Trigonal VMoS2Te2 from first principles

VMoS2Te2 was derived from NbMoS2Te2 (P3m1; itself made from MoS2 by substitution) by replacing Nb by V.

VASP relaxed the cell in PBE+D3(BJ), with PBE PAW potentials (S, V_sv, Mo_sv, Te), a 500 eV cutoff, Gaussian smearing of 0.1 eV. That geometry also served for r2SCAN (our DFT code). A copy was also relaxed with LDA (our DFT code).

Computing times, on virtual CPUs of a shared Intel Xeon (Granite Rapids) server
Method | k-points | One run
PBE+D3(BJ) (VASP) | 12×12×3 | not given
LDA (our DFT code) | 12×12×3 | 3.1 min on 1 CPU
r2SCAN (our DFT code) | 12×12×3 | 3.6 min on 1 CPU
One run is the wall time to compute the 6-atom cell from scratch, at fixed geometry with those k-points, plus any analysis of its bands, orbitals and charges, which differs between methods.

The density of states is a broadened average over interpolated bands, and can be 20% or more from the value at the Fermi level itself. The formation energy's elemental references include the S8 molecule. Bulk VMoS2Te2 was computed with parallel spins. At its relaxed geometry under PBE+D3(BJ), the lower of two antiparallel starts ends within 15 meV per magnetic atom, so the true order is left open.

Formation energy (eV/atom): PBE+D3(BJ) gives −0.618, LDA gives −0.669
Spin moment per atom (μB): PBE+D3(BJ) gives 0.12, r2SCAN gives 0.15, LDA gives 0.10
Volume per atom (Å³): PBE+D3(BJ) gives 20.10, LDA gives 19.76
Density of states at E_F (states/eV per atom): PBE+D3(BJ) gives 0.33, r2SCAN gives 0.20, LDA gives 0.46

It has no band gap in PBE+D3(BJ), and the states at the Fermi level are mainly V d. Local-orbital PBEsol in the program CP2K disagrees on the density of states at E_F, giving 0.66 states/eV per atom.

data_VMoS2Te2
_symmetry_space_group_name_H-M 'P3m1'
_symmetry_Int_Tables_number 156
_cell_length_a 3.329
_cell_length_b 3.329
_cell_length_c 12.572
_cell_angle_alpha 90
_cell_angle_beta 90
_cell_angle_gamma 120
loop_
_atom_site_label
_atom_site_fract_x
_atom_site_fract_y
_atom_site_fract_z
S1 0 0 0.6277
S2 0.3333 0.6667 0.1236
V1 0.3333 0.6667 0.7331
Mo1 0 0 0.2397
Te1 0.3333 0.6667 0.3925
Te2 0 0 0.8833